Orthorhombic Er2Co3Si5 from first principles

The starting structure is Materials Project mp-1190062.

VASP relaxed the atoms and the lattice in PBE, with PBE PAW potentials (Si, Co, Er_3), a 520 eV cutoff, Gaussian smearing of 0.1 eV and 5×5×5 k-points along the computed cell's own vectors. The spins are collinear and spin–orbit coupling is left out, so no moment has an orbital part. An atom's moment is the part within a sphere round it, so the atoms' moments needn't add up to the cell's. In a test, a search of spin orders like the one below ended with antiparallel spins for three in four known antiferromagnets, and with parallel ones for seven in eight ferromagnets.

Computing times, on virtual CPUs of a shared Intel Xeon server
Method | k-points | Work | Runs | Total CPU time
PBE (VASP) | 5×5×5 | 1 cell of 20 atoms, relaxed | 5 | 7 h
A total includes any relaxation, mostly from another method's geometry, and further runs for band edges, spin states, other properties or references, whose cells and meshes can differ.

The 4f electrons of Er are frozen in the core, as in Er³⁺, so no computed moment includes theirs. By Hund's rules the free ion has 9 μB, from spin and orbit together, and a crystal's field can lower that. The PBE formation energy is against the pure elements, each relaxed by the same method, and has no fitted corrections. In a test on known compounds, such values lay typically 0.05 eV per atom from measured enthalpies, and over 0.18 in one case of ten. It doesn't show whether the crystal is stable against other compounds.

The crystal is orthorhombic (Ibam). Its 20-atom cell in fractional coordinates:
a, b, c = 7.855, 7.855, 7.855 Å; α, β, γ = 105.84°, 88.35°, 139.09°
Si 0.25 0.75 0.5
Si 0.75 0.25 0.5
Si 0.4737 0.25 0.2237
Si 0.0263 0.25 0.7763
Si 0.5263 0.75 0.7763
Si 0.9737 0.75 0.2237
Si 0.4008 0.6606 0.0614
Si 0.5992 0.3394 0.9386
Si 0.9008 0.8394 0.7402
Si 0.0992 0.1606 0.2598
Co 0.25 0.25 0
Co 0.75 0.75 0
Co 0.361 0.8935 0.2545
Co 0.639 0.1065 0.7455
Co 0.861 0.6065 0.4676
Co 0.139 0.3935 0.5324
Er 0.1352 0.7326 0.8678
Er 0.8648 0.2674 0.1322
Er 0.6352 0.7674 0.4026
Er 0.3648 0.2326 0.5974

Spin moments in μB, without the 4f electrons of Er, in the same order of atoms:
PBE: 0.00 0.00 0.00 0.00 0.00 0.00 0.00 0.00 0.00 0.00 0.26 0.26 0.01 0.01 0.01 0.01 0.00 0.00 0.00 0.00

Property | Method and value
Net spin moment of the 20-atom cell, without the 4f electrons of Er | PBE gives 0.55 μB
Formation energy | PBE gives −0.769 eV/atom
Volume | PBE gives 14.65 Å³ per atom

In PBE the state given has parallel spins, and no gap or one of under 0.1 eV. Its spins started with sizes of 2.5 μB on Co. The crystal was first relaxed from a start with parallel spins, and two other patterns of signs were then tried at that geometry. The first state is the one given. The nearest other had no atom with a moment of 0.1 μB or more, with a net moment of 0.00 μB for this cell, and lay 2 meV per atom of Co above it. So small a difference leaves the true order open. The relaxation kept the symmetry of the atoms and their starting spins. Any distortions of under 0.02 Å were then averaged out.